Relaxed structures: Ge3Si2

One point defect at a time was put into Ge3Si2: Ge-on-Si antisite (next to 4 Ge); Ge vacancy (site 3 of 3); Ge interstitial. The perfect cell has 50 atoms. Its lattice was held, and the atoms relaxed.

A neutral Ge-on-Si antisite (next to 4 Ge) in Ge3Si2 (C2/c), 50-atom cell, relaxed in r2SCAN:
50
Lattice="-3.9426 7.8865 0 -7.8951 -3.9482 0 1.9762 5.9173 13.9058" pbc="T T T"
Si -5.92 -0.988 0.661
Si -9.868 2.956 0.658
Si -5.919 2.955 0.661
Si -1.972 2.957 0.653
Si -5.914 6.896 0.658
Ge -7.897 -0.995 2.033
Ge -3.943 -0.993 2.034
Ge -7.896 2.959 2.034
Ge -3.941 2.961 2.033
Ge -3.943 6.9 2.04
Ge -7.925 0.982 3.461
Ge -3.914 0.984 3.461
Ge -7.891 4.926 3.485
Ge -3.95 4.928 3.485
Ge -3.936 8.873 3.485
Ge -5.919 0.983 4.857
Si -1.963 0.988 4.857
Si -9.861 4.916 4.858
Si -5.92 4.937 4.858
Si -1.98 4.927 4.857
Ge -1.972 2.957 6.23
Ge -5.917 6.905 6.231
Ge -1.969 6.895 6.231
Ge -5.919 2.987 6.254
Ge -9.863 6.865 6.254
Ge -7.896 2.958 7.683
Ge -3.94 2.961 7.683
Ge -0.004 2.954 7.683
Ge -7.885 6.895 7.683
Ge -3.943 6.9 7.676
Si -7.891 4.926 9.058
Si -3.941 4.931 9.053
Si 0.003 4.93 9.05
Si -7.889 8.871 9.05
Si -3.945 8.87 9.053
Ge -5.919 0.983 10.421
Ge -5.916 4.926 10.423
Ge -1.969 4.931 10.423
Ge -5.917 8.87 10.423
Ge -1.971 8.875 10.423
Ge -5.919 2.955 11.865
Ge -5.916 6.899 11.865
Ge -1.97 6.902 11.865
Ge -5.914 10.844 11.865
Ge -1.968 10.846 11.865
Si -3.947 2.958 13.241
Si -7.888 6.9 13.24
Si -3.943 6.9 13.243
Si 0.002 6.901 13.24
Si -3.94 10.843 13.241

A neutral Ge-on-Si antisite (next to 4 Ge) in Ge3Si2 (C2/c), 50-atom cell, relaxed in PBEsol:
50
Lattice="-3.9423 7.8824 0 -7.8883 -3.9431 0 1.973 5.9127 13.8704" pbc="T T T"
Si -1.971 2.956 0.649
Si -5.916 -0.986 0.657
Si -9.862 2.958 0.654
Si -5.915 2.954 0.657
Si -5.911 6.893 0.654
Ge -7.892 -0.992 2.025
Ge -3.939 -0.992 2.025
Ge -7.892 2.96 2.025
Ge -3.939 2.961 2.025
Ge -3.942 6.897 2.032
Ge -7.921 0.984 3.451
Ge -3.91 0.985 3.451
Ge -7.887 4.925 3.476
Ge -3.949 4.926 3.475
Ge -3.935 8.868 3.475
Ge -5.915 0.984 4.844
Si -1.961 0.988 4.843
Si -9.855 4.915 4.845
Si -5.918 4.936 4.845
Si -1.981 4.924 4.843
Ge -5.915 2.989 6.238
Ge -1.971 2.956 6.213
Ge -9.858 6.862 6.238
Ge -5.915 6.903 6.214
Ge -1.97 6.891 6.214
Ge -7.892 2.959 7.666
Ge -3.938 2.96 7.665
Ge -0.005 2.951 7.665
Ge -7.881 6.892 7.666
Ge -3.942 6.897 7.658
Si -7.887 4.925 9.036
Si -3.939 4.929 9.032
Si 0.002 4.927 9.028
Si -7.887 8.867 9.028
Si -3.946 8.865 9.032
Ge -5.915 0.984 10.395
Ge -5.913 4.924 10.398
Ge -1.969 4.928 10.397
Ge -5.916 8.866 10.397
Ge -1.972 8.87 10.398
Ge -5.915 2.955 11.837
Ge -5.914 6.896 11.837
Ge -1.971 6.898 11.837
Ge -5.914 10.838 11.837
Ge -1.969 10.839 11.837
Si -3.945 2.957 13.209
Si -7.885 6.898 13.208
Si -3.942 6.897 13.211
Si 0 6.896 13.208
Si -3.94 10.837 13.209

A neutral Ge vacancy (site 3 of 3) in Ge3Si2 (C2/c), 50-atom cell, relaxed in r2SCAN:
49
Lattice="-3.9426 7.8865 0 -7.8951 -3.9482 0 1.9762 5.9173 13.9058" pbc="T T T"
Si -5.925 -0.995 0.661
Si -9.882 2.955 0.662
Si -5.918 2.955 0.69
Si -1.955 2.955 0.662
Si -5.912 6.905 0.661
Ge -3.947 -0.988 2.033
Ge -7.92 2.951 2.04
Ge -3.916 2.959 2.04
Ge -7.881 -0.996 2.062
Ge -3.956 6.906 2.062
Ge -7.88 0.996 3.509
Ge -3.959 0.987 3.487
Ge -7.877 4.923 3.487
Ge -3.956 4.915 3.509
Ge -3.942 8.873 3.525
Si -1.998 0.93 4.873
Si -5.912 1.231 4.87
Si -5.925 4.679 4.87
Si -1.971 4.929 4.873
Si -9.839 4.981 4.873
Ge -5.891 6.758 6.205
Ge -9.888 7.039 6.205
Ge -2.147 2.934 6.257
Ge -1.795 6.925 6.257
Ge -4.289 2.94 7.647
Ge -7.548 2.97 7.647
Ge -0.066 2.98 7.659
Ge -7.89 6.898 7.669
Ge -3.875 6.879 7.659
Si -7.864 4.923 9.04
Si -3.963 4.909 9.037
Si 0.022 4.95 9.037
Si -7.915 8.874 9.04
Si -3.942 8.873 9.014
Ge -5.921 0.944 10.436
Ge -1.971 4.929 10.404
Ge -5.916 4.966 10.436
Ge -5.916 8.886 10.398
Ge -1.968 8.859 10.398
Ge -5.918 2.955 11.84
Ge -5.916 6.927 11.875
Ge -1.978 6.901 11.857
Ge -5.906 10.844 11.857
Ge -1.968 10.819 11.875
Si -3.955 2.955 13.23
Si -7.89 6.898 13.249
Si 0.013 6.903 13.23
Si -3.941 6.914 13.255
Si -3.943 10.832 13.255

A neutral Ge vacancy (site 3 of 3) in Ge3Si2 (C2/c), 50-atom cell, relaxed in PBEsol:
49
Lattice="-3.9423 7.8824 0 -7.8883 -3.9431 0 1.973 5.9127 13.8704" pbc="T T T"
Si -5.918 -0.997 0.666
Si -9.885 2.952 0.663
Si -5.915 2.955 0.695
Si -1.945 2.958 0.663
Si -5.912 6.908 0.666
Ge -3.944 -0.986 2.048
Ge -7.922 2.952 2.038
Ge -3.908 2.958 2.038
Ge -7.868 -0.986 2.071
Ge -3.963 6.896 2.071
Ge -7.855 1.01 3.523
Ge -3.974 0.997 3.499
Ge -7.857 4.913 3.499
Ge -3.975 4.9 3.523
Ge -3.942 8.868 3.526
Si -2.001 0.908 4.866
Si -5.904 1.358 4.922
Si -5.926 4.552 4.922
Si -1.971 4.927 4.86
Si -9.829 5.002 4.866
Ge -2.156 2.925 6.242
Ge -5.889 6.71 6.178
Ge -1.786 6.928 6.242
Ge -9.884 7.082 6.178
Ge -4.348 2.935 7.565
Ge -7.482 2.975 7.565
Ge -0.069 2.985 7.633
Ge -7.886 6.896 7.644
Ge -3.873 6.868 7.633
Si -7.859 4.909 8.997
Si -3.965 4.889 8.994
Si 0.023 4.964 8.994
Si -7.914 8.884 8.997
Si -3.942 8.868 8.98
Ge -5.917 0.945 10.398
Ge -1.971 4.927 10.363
Ge -5.913 4.965 10.398
Ge -1.968 8.847 10.36
Ge -5.916 8.889 10.36
Ge -5.915 2.955 11.803
Ge -5.914 6.928 11.839
Ge -1.982 6.895 11.827
Ge -5.902 10.841 11.827
Ge -1.97 10.808 11.839
Si -3.956 2.953 13.197
Si -7.886 6.896 13.213
Si -3.941 6.91 13.227
Si 0.014 6.9 13.197
Si -3.943 10.826 13.227

A neutral Ge interstitial in Ge3Si2 (C2/c), 50-atom cell, relaxed in r2SCAN:
51
Lattice="-3.9426 7.8865 0 -7.8951 -3.9482 0 1.9762 5.9173 13.9058" pbc="T T T"
Si -5.92 -0.989 0.715
Si -9.872 2.874 0.725
Si -5.911 3.034 0.725
Si -1.975 2.952 0.673
Si -5.914 6.905 0.673
Ge -7.912 -0.99 2.059
Ge -3.929 -0.988 2.059
Ge -7.892 2.954 2.074
Ge -3.929 2.96 2.066
Ge -3.959 6.897 2.066
Ge -7.885 0.981 3.499
Ge -3.942 0.986 3.493
Ge -7.898 4.927 3.499
Ge -3.944 4.928 3.497
Ge -3.946 8.871 3.493
Si -5.917 4.933 4.848
Si -1.971 4.924 4.848
Si -5.914 0.988 4.853
Si -1.973 0.985 4.855
Si -9.869 4.92 4.853
Ge -5.908 2.967 6.208
Ge -1.975 2.956 6.217
Ge -9.863 6.897 6.204
Ge -5.914 6.901 6.217
Ge -1.98 6.889 6.208
Ge 0.006 2.944 7.638
Ge -7.892 2.954 7.62
Ge -7.894 6.913 7.638
Ge -3.945 2.948 7.663
Ge -3.943 6.908 7.663
Si -7.986 4.931 8.958
Si -3.944 4.928 9.027
Si 0.098 4.926 8.958
Si -7.88 8.866 9.024
Si -3.951 8.877 9.024
Ge -5.893 0.949 10.394
Ge -6.033 4.917 10.357
Ge -1.856 4.94 10.357
Ge -5.915 8.872 10.387
Ge -1.995 8.908 10.394
Ge -5.964 2.889 11.869
Ge -3.944 4.928 11.929
Ge -5.969 6.938 11.881
Ge -1.924 6.968 11.869
Ge -5.861 10.805 11.881
Ge -1.968 10.846 11.865
Si -3.953 2.863 13.316
Si -7.923 6.874 13.264
Si 0.003 6.902 13.286
Si -3.935 6.994 13.316
Si -3.908 10.869 13.264

A neutral Ge interstitial in Ge3Si2 (C2/c), 50-atom cell, relaxed in PBEsol:
51
Lattice="-3.9423 7.8824 0 -7.8883 -3.9431 0 1.973 5.9127 13.8704" pbc="T T T"
Si -5.916 -0.987 0.706
Si -9.866 2.872 0.724
Si -1.974 2.95 0.675
Si -5.908 3.037 0.724
Si -5.911 6.903 0.675
Ge -7.903 -0.986 2.052
Ge -3.928 -0.987 2.052
Ge -7.887 2.955 2.068
Ge -3.926 2.957 2.061
Ge -3.959 6.895 2.061
Ge -7.879 0.983 3.491
Ge -3.939 0.984 3.486
Ge -7.895 4.927 3.491
Ge -3.943 4.926 3.488
Ge -3.946 8.868 3.486
Si -5.91 0.992 4.841
Si -1.972 0.985 4.846
Si -9.864 4.918 4.841
Si -5.915 4.934 4.835
Si -1.971 4.919 4.835
Ge -5.901 2.97 6.191
Ge -1.976 2.956 6.204
Ge -9.858 6.896 6.183
Ge -5.91 6.897 6.204
Ge -1.985 6.882 6.191
Ge -3.943 2.949 7.65
Ge 0.007 2.935 7.617
Ge -7.887 2.955 7.595
Ge -7.893 6.917 7.617
Ge -3.943 6.904 7.65
Si -8.005 4.93 8.926
Si 0.12 4.922 8.926
Si -3.943 4.926 9.012
Si -7.876 8.863 9.006
Si -3.952 8.872 9.006
Ge -6.056 4.921 10.319
Ge -1.829 4.932 10.319
Ge -5.881 0.955 10.381
Ge -5.914 8.867 10.364
Ge -2.005 8.897 10.381
Ge -5.959 2.9 11.844
Ge -3.943 4.926 11.84
Ge -1.927 6.952 11.844
Ge -1.97 10.839 11.842
Ge -5.963 6.934 11.855
Ge -5.865 10.801 11.855
Si -7.918 6.869 13.233
Si -3.91 10.866 13.233
Si -3.949 2.862 13.289
Si 0.001 6.898 13.259
Si -3.937 6.99 13.289
